Relaxed structures: WSSe

Biaxial strain was applied to WSSe in the (0001) plane. Positive strain is tensile. Indices refer to the conventional cell of the ordered crystal (P-3m1). The atoms and the rest of the lattice relaxed, so that the only stress is the imposed one.

WSSe (P-3m1), -1.5% biaxial strain in the (0001) plane, relaxed in PBE+D3(BJ) (VASP):
{"group": "P-3m1", "cell": {"a": 3.168, "c": 12.536}, "sites": [["S", "2d", "1/3", "2/3", 0.6159], ["Se", "2d", "1/3", "2/3", 0.879], ["W", "2d", "1/3", "2/3", 0.2597]]}

WSSe (P-3m1), +1.5% biaxial strain in the (0001) plane, relaxed in PBE+D3(BJ) (VASP):
{"group": "P-3m1", "cell": {"a": 3.264, "c": 12.405}, "sites": [["S", "2d", "1/3", "2/3", 0.6175], ["Se", "2d", "1/3", "2/3", 0.8776], ["W", "2d", "1/3", "2/3", 0.2597]]}

WSSe (P-3m1), +3% biaxial strain in the (0001) plane, relaxed in PBE+D3(BJ) (VASP):
{"group": "P-3m1", "cell": {"a": 3.312, "c": 12.342}, "sites": [["S", "2d", "1/3", "2/3", 0.6183], ["Se", "2d", "1/3", "2/3", 0.8769], ["W", "2d", "1/3", "2/3", 0.2596]]}

WSSe (P-3m1), +3% biaxial strain in the (0001) plane, other dimensions held, relaxed in PBE+D3(BJ) (VASP):
{"group": "P-3m1", "cell": {"a": 3.312, "c": 12.469}, "sites": [["S", "2d", "1/3", "2/3", 0.6196], ["Se", "2d", "1/3", "2/3", 0.8758], ["W", "2d", "1/3", "2/3", 0.2595]]}
